Crystal record: Lu2F3Cl3 (P-6m2)

The starting structure is that of LaF3 (P6_3/mmc), with La replaced by Lu and half of the F replaced by Cl in one ordered arrangement.

Structure relaxed by PBEsol in the program VASP. Also run on that structure: the hybrid HSE06 (our DFT code). Relaxed separately: the machine-learned potential PET-MAD-S 1.6 and r2SCAN+rVV10 (our DFT code).

Computing times, on virtual CPUs of a shared Intel Xeon (Granite Rapids) server
Method | k-points | One run
PBEsol (VASP) | 7×7×3 | not given
r2SCAN+rVV10 (our DFT code) | 7×7×3 | 48 s on 1 CPU
HSE06 (our DFT code) | 4×4×2 | 98 s on 2 CPUs
PET-MAD-S 1.6 | n/a | under 1 s on 1 CPU
One run is the wall time to compute the 8-atom cell from scratch, at fixed geometry with those k-points, plus any analysis of its bands, orbitals and charges, which differs between methods.

A machine-learned potential finds that this structure, once disturbed, distorts and gains at least 381 meV per atom. The HSE06 k-mesh misses a band edge, which was reached by a step of 0.31 eV along the PBEsol bands. PBEsol (VASP): With the Lu_3 pseudopotential, Lu's bonds to O and F come out up to about 1% shorter than in all-electron runs with the same functional, and volumes up to 4% smaller.

The crystal is hexagonal (P-6m2). Its primitive cell in fractional coordinates:
a, b, c = 4.341, 4.341, 7.698 Å; α, β, γ = 90°, 90°, 120°
F 0.6667 0.3333 0.1859
F 0 0 0.5
F 0.6667 0.3333 0.8141
Cl 0.3333 0.6667 0.6751
Cl 0 0 0
Cl 0.3333 0.6667 0.3249
Lu 0.6667 0.3333 0.5
Lu 0.3333 0.6667 0

Property | PBEsol | HSE06 | PET-MAD-S 1.6 | r2SCAN+rVV10
Band gap (eV) | 4.37 | 5.93 | n/a | 4.96
Formation energy (eV/atom) | −2.777 | n/a | −3.005 | −3.056
Volume per atom (Å³) | 15.70 | n/a | 16.19 | 16.11
Harmonic-mean electron mass (m_e) | 0.990 | n/a | n/a | 0.986
Highest TO phonon at Γ (cm⁻¹) | n/a | n/a | 412 | n/a

In PBEsol the gap is nearly direct; the valence edge is mainly Cl p and F p; the conduction edge is mainly Lu d.

At 0 K, PBEsol in our DFT code finds it unstable, with imaginary vibration at the zone centre (down to 144i cm⁻¹).